Crystal record: Al2Ga2Se3Te3 (P2/m)

Al2Ga2Se3Te3 was modelled from In2Ga2Se3Te3 (P-1; itself made from In2Se3 by substitution) by replacing In by Al.

VASP relaxed the cell in r2SCAN+D3(BJ), with PBE PAW potentials (Al, Ga_d, Se, Te), a 450 eV cutoff, Gaussian smearing of 0.1 eV. That geometry also served for the hybrid HSE06+D3(BJ) (VASP). A copy was also relaxed with rev-vdW-DF2 (VASP).

Computing times, on virtual CPUs of a shared Intel Xeon server
Method | k-points | One run
r2SCAN+D3(BJ) (VASP) | 8×4×3 | not given
r2SCAN+D3(BJ) (GPAW) | 8×4×3 | 9.3 min on 8 CPUs
rev-vdW-DF2 (VASP) | 8×4×3 | not given
MS-B86bl (VASP) | 8×4×3 | not given
r2SCAN+D4 (VASP) | 8×4×3 | not given
HSE06+D3(BJ) (VASP) | 10×6×4 | not given
One run is the wall time to compute the 10-atom cell from scratch, at fixed geometry with those k-points, plus any analysis of its bands, orbitals and charges, which differs between methods. HSE06+D3(BJ) (VASP) takes its exact exchange from every second k-point along each axis.

A machine-learned potential finds that this structure, once disturbed, distorts and gains at least 38 meV per atom. HSE06+D3(BJ) tends to make a metal's bands too wide and its moments too large, so a GGA is often nearer to measurement. The density of states is a broadened average over interpolated bands, and can be 20% or more from the value at the Fermi level itself.

The crystal is monoclinic, P2/m (No. 10), with a = 6.658 Å, b = 3.804 Å, c = 9.803 Å, β = 91.6°. Its sites are Ga 2n (0.159, 1/2, 0.815); Se 1a (0, 0, 0), 2n (0.168, 1/2, 0.309); Al 2m (0.316, 0, 0.188); Te 2m (0.334, 0, 0.666), 1e (1/2, 1/2, 0).

Method | Formation energy (eV/atom) | Volume per atom (Å³) | Density of states at E_F (states/eV per atom)
r2SCAN+D3(BJ) | −0.494 | 24.82 | 0.24
HSE06+D3(BJ) | n/a | n/a | 0.14
rev-vdW-DF2 | −0.425 | 24.97 | 0.27

It has no band gap in r2SCAN+D3(BJ). It has none in HSE06+D3(BJ) either.